Relaxed structures: BP

Films of BP with (110) faces were cut to different thicknesses. Each has the bulk's composition, and bare surfaces. The in-plane lattice was held at the bulk's, and all atoms relaxed.

The (110) surface of BP (F-43m), 16.1 Å film, relaxed in PBE:
20
Lattice="4.5485 0 0 0 3.2163 0 0 0 27.4728" pbc="T T F"
P 1.105 0 6.368
B 2.045 1.608 6.852
B 0.025 0 8.099
P 3.467 1.608 8.105
P 1.165 0 9.708
B 2.298 1.608 9.726
B 0.032 0 11.324
P 3.445 1.608 11.325
P 1.169 0 12.932
B 2.306 1.608 12.933
B 0.031 0 14.54
P 3.444 1.608 14.541
P 1.171 0 16.147
B 2.307 1.608 16.149
B 0.023 0 17.747
P 3.439 1.608 17.765
P 1.193 0 19.368
B 2.299 1.608 19.374
B 4.319 0 20.621
P 3.379 1.608 21.105

The (110) surface of BP (F-43m), 20.9 Å film, relaxed in PBE:
26
Lattice="4.5485 0 0 0 3.2163 0 0 0 32.2971" pbc="T T F"
P 1.097 0 6.368
B 2.037 1.608 6.853
B 0.018 0 8.099
P 3.46 1.608 8.106
P 1.157 0 9.708
B 2.29 1.608 9.726
B 0.025 0 11.324
P 3.437 1.608 11.326
P 1.162 0 12.932
B 2.298 1.608 12.933
B 0.025 0 14.541
P 3.437 1.608 14.541
P 1.162 0 16.149
B 2.299 1.608 16.149
B 0.025 0 17.756
P 3.437 1.608 17.756
P 1.162 0 19.365
B 2.298 1.608 19.364
B 0.025 0 20.973
P 3.437 1.608 20.971
P 1.157 0 22.589
B 2.29 1.608 22.571
B 0.018 0 24.198
P 3.46 1.608 24.192
B 2.037 1.608 25.444
P 1.097 0 25.929
